MgAg3Zn8 (P3m1)

The starting structure is a calculated one from the Alexandria database (agm005984291).

The geometry is from r2SCAN (VASP, 450 eV cutoff) under symmetry constraints. Values from PBEsol (VASP) and the machine-learned potential PET-OMAD-S follow a separate relaxation.

Computing times, on virtual CPUs of a shared Intel Xeon server
Method | k-points | One run
r2SCAN (VASP) | 7×7×4 | 7.7 min on 2 CPUs
PBEsol (VASP) | 7×7×4 | 3.1 min on 1 CPU
MS1 (VASP) | 7×7×4 | 3.8 min on 4 CPUs
HSE06 (VASP) | 6×6×4 | 24 min on 16 CPUs
PET-OMAD-S | n/a | under 1 s on 1 CPU
One run is the wall time to compute the 12-atom cell from scratch, at fixed geometry with those k-points, plus any analysis of its bands, orbitals and charges, which differs between methods. HSE06 (VASP) takes its exact exchange from every second k-point along each axis.

The density of states is a broadened average over interpolated bands, and can be 20% or more from the value at the Fermi level itself.

Property | Method and value
Formation energy (eV/atom) | r2SCAN gives −0.076, PBEsol gives −0.081, PET-OMAD-S gives −0.095
Bulk modulus (GPa) | PBEsol gives 98, PET-OMAD-S gives 91
Density of states within 0.4 eV of E_F (states/eV per atom) | r2SCAN gives 0.19, PBEsol gives 0.20
Shear modulus (GPa) | PBEsol gives 48, PET-OMAD-S gives 36

At 0 K, PBEsol finds no imaginary vibration at the zone centre, though PET-OMAD-S finds a vibration that is very soft or unstable.

data_MgAg3Zn8
_symmetry_space_group_name_H-M 'P3m1'
_symmetry_Int_Tables_number 156
_cell_length_a 5.046
_cell_length_b 5.046
_cell_length_c 8.296
_cell_angle_alpha 90
_cell_angle_beta 90
_cell_angle_gamma 120
loop_
_atom_site_label
_atom_site_fract_x
_atom_site_fract_y
_atom_site_fract_z
Mg1 0 0 0.9988
Zn1 0.6667 0.3333 0.4402
Zn2 0.6667 0.3333 0.9383
Zn3 0.0056 0.5028 0.1915
Zn4 0.3267 0.1633 0.6878
Ag1 0 0 0.3705
Ag2 0.3333 0.6667 0.4985
Ag3 0.3333 0.6667 0.8824